Relaxed structures: In2Ga2P3As

In In2Ga2P3As, one In atom in 8 (site 1 of 4) was replaced by Ge or Pb. All runs used one cell of 32 atoms, in which the atoms and the lattice relaxed.

In2Ga2P3As (Pm), relaxed in r2SCAN:
{"group": "Pm", "cell": {"a": 7.027, "b": 4.046, "c": 13.464, "beta": 99.99}, "sites": [["As", "1a", 0.1836, 0, 0.5486], ["As", "1b", 0.4469, 0.5, 0.8271], ["Ga", "1a", 0.5074, 0, 0.4942], ["Ga", "1a", 0.7476, 0, 0.252], ["Ga", "1b", 0.5055, 0.5, 0.0126], ["Ga", "1b", 0.9878, 0.5, 0.4902], ["In", "1a", 0.2486, 0, 0.7483], ["In", "1a", 0.9974, 0, 0.0026], ["In", "1b", 0.2515, 0.5, 0.2552], ["In", "1b", 0.7499, 0.5, 0.7424], ["P", "1a", 0.455, 0, 0.3174], ["P", "1a", 0.6781, 0, 0.0721], ["P", "1a", 0.9354, 0, 0.8118], ["P", "1b", 0.201, 0.5, 0.0644], ["P", "1b", 0.6836, 0.5, 0.5504], ["P", "1b", 0.9206, 0.5, 0.3107]]}

In2Ga2P3As (Pm), relaxed in HISS:
{"group": "Pm", "cell": {"a": 6.982, "b": 4.021, "c": 13.391, "beta": 99.98}, "sites": [["As", "1a", 0.1837, 0, 0.5493], ["As", "1b", 0.4466, 0.5, 0.8264], ["Ga", "1a", 0.5072, 0, 0.4943], ["Ga", "1a", 0.7479, 0, 0.2519], ["Ga", "1b", 0.5055, 0.5, 0.0122], ["Ga", "1b", 0.988, 0.5, 0.4904], ["In", "1a", 0.2481, 0, 0.7485], ["In", "1a", 0.9976, 0, 0.0026], ["In", "1b", 0.2516, 0.5, 0.2549], ["In", "1b", 0.7503, 0.5, 0.7426], ["P", "1a", 0.4542, 0, 0.3171], ["P", "1a", 0.6786, 0, 0.0718], ["P", "1a", 0.9353, 0, 0.8119], ["P", "1b", 0.2004, 0.5, 0.0643], ["P", "1b", 0.6838, 0.5, 0.5508], ["P", "1b", 0.9214, 0.5, 0.3108]]}

Ge substituting for In (site 1 of 4) in In2Ga2P3As (Pm), 1 in 8, spin-polarized, relaxed in r2SCAN:
32
Lattice="0 -8.0537 0 -7.0536 4.0269 0.0028 2.3563 -4.0269 -13.1807" pbc="T T T"
In 2.33 -4.027 -13.151
Ge 2.319 -8.054 -13.092
Ga -1.164 -6.033 -13.026
Ga -1.164 -2.021 -13.026
P -3.454 -5.954 -12.388
P -3.454 -2.1 -12.388
P -0.082 -8.054 -12.267
P -0.079 -4.027 -12.242
Ga -0.031 -8.054 -9.88
Ga -0.017 -4.027 -9.866
In -3.538 -6.021 -9.837
In -3.538 -2.032 -9.837
P 1.059 -10.063 -9.098
P 1.059 -6.044 -9.098
P -2.25 -8.054 -9.019
P -2.226 -4.027 -9
Ga -2.29 -8.054 -6.651
Ga 1.112 -6.04 -6.721
Ga -2.276 -4.027 -6.657
Ga 1.112 -2.014 -6.721
As -4.688 -4.027 -5.969
P -1.16 -6.032 -5.906
P -1.16 -2.022 -5.906
As -4.706 0 -5.938
In -1.138 -6.02 -3.353
In -1.138 -2.034 -3.353
In -4.7 -4.027 -3.339
In -4.72 0 -3.289
P 0.011 -8.054 -2.488
As -3.485 -6.036 -2.289
P 0.013 -4.027 -2.309
As -3.485 -2.018 -2.289

Ge substituting for In (site 1 of 4) in In2Ga2P3As (Pm), 1 in 8, spin-polarized, relaxed in PBEsol:
32
Lattice="0 -8.0316 0 -7.0289 4.0158 0.0007 2.3442 -4.0158 -13.1211" pbc="T T T"
In 2.317 -4.016 -13.091
Ge 2.3 -8.032 -13.032
Ga -1.16 -6.014 -12.967
Ga -1.16 -2.018 -12.967
P -3.449 -5.939 -12.332
P -3.449 -2.093 -12.332
P -0.068 -8.032 -12.218
P -0.081 -4.016 -12.188
Ga -0.024 -8.032 -9.833
In -3.529 -6.005 -9.79
Ga -0.016 -4.016 -9.819
In -3.529 -2.027 -9.79
P 1.055 -10.036 -9.057
P 1.055 -6.027 -9.057
P -2.242 -8.032 -8.984
P -2.221 -4.016 -8.962
Ga 1.104 -6.023 -6.684
Ga 1.104 -2.009 -6.684
Ga -2.284 -8.032 -6.617
Ga -2.27 -4.016 -6.621
P -1.159 -6.016 -5.883
As -4.674 -4.016 -5.949
P -1.159 -2.016 -5.883
As -4.692 0 -5.914
In -1.136 -6.004 -3.343
In -4.688 -4.016 -3.331
In -1.136 -2.027 -3.343
In -4.71 0 -3.278
P 0.009 -8.032 -2.477
As -3.477 -6.018 -2.283
P 0.006 -4.016 -2.3
As -3.477 -2.013 -2.283

Pb substituting for In (site 1 of 4) in In2Ga2P3As (Pm), 1 in 8, spin-polarized, relaxed in r2SCAN:
32
Lattice="0 -8.1037 0 -7.0824 4.0518 0.015 2.3889 -4.0518 -13.329" pbc="T T T"
Pb 2.265 -8.104 -13.309
In 2.376 -4.052 -13.297
Ga -1.152 -6.056 -13.155
Ga -1.152 -2.047 -13.155
P -3.382 -6.111 -12.435
P -0.045 -4.052 -12.357
P -3.382 -1.993 -12.435
P -0.263 -8.104 -12.287
Ga -0.005 -4.052 -9.959
Ga -0.048 -8.104 -9.924
In -3.53 -6.076 -9.9
In -3.53 -2.028 -9.9
P 1.078 -10.124 -9.184
P 1.078 -6.083 -9.184
P -2.256 -8.104 -9.061
P -2.227 -4.052 -9.087
Ga 1.132 -6.08 -6.792
Ga 1.132 -2.023 -6.792
Ga -2.291 -8.104 -6.73
Ga -2.276 -4.052 -6.731
P -1.163 -6.085 -6
As -4.695 -4.052 -6.002
P -1.163 -2.019 -6
As -4.695 0 -6.016
In -1.138 -6.086 -3.453
In -1.138 -2.018 -3.453
In -4.642 0 -3.371
In -4.712 -4.052 -3.345
P 0.062 -4.052 -2.646
P 0.013 -8.104 -2.507
As -3.467 -6.065 -2.294
As -3.467 -2.039 -2.294

Pb substituting for In (site 1 of 4) in In2Ga2P3As (Pm), 1 in 8, spin-polarized, relaxed in PBEsol:
32
Lattice="0 -8.0874 0 -7.0628 4.0437 0.0099 2.3729 -4.0437 -13.2516" pbc="T T T"
Pb 2.265 -8.087 -13.211
In 2.355 -4.044 -13.224
Ga -1.15 -6.04 -13.09
Ga -1.15 -2.047 -13.09
P -3.379 -6.107 -12.364
P -3.379 -1.98 -12.364
P -0.051 -4.044 -12.291
P -0.252 -8.087 -12.231
Ga -0.044 -8.087 -9.867
Ga -0.008 -4.044 -9.9
In -3.526 -6.064 -9.835
In -3.526 -2.023 -9.835
P 1.07 -10.106 -9.134
P 1.07 -6.069 -9.134
P -2.251 -8.087 -9.014
P -2.227 -4.044 -9.039
Ga -2.289 -8.087 -6.679
Ga 1.121 -6.068 -6.746
Ga -2.274 -4.044 -6.685
Ga 1.121 -2.019 -6.746
P -1.165 -6.071 -5.969
As -4.688 -4.044 -5.984
P -1.165 -2.017 -5.969
As -4.692 0 -5.989
In -1.14 -6.074 -3.436
In -1.14 -2.014 -3.436
In -4.645 0 -3.356
In -4.708 -4.044 -3.343
P 0.048 -4.044 -2.606
P 0.006 -8.087 -2.497
As -3.467 -6.052 -2.295
As -3.467 -2.036 -2.295
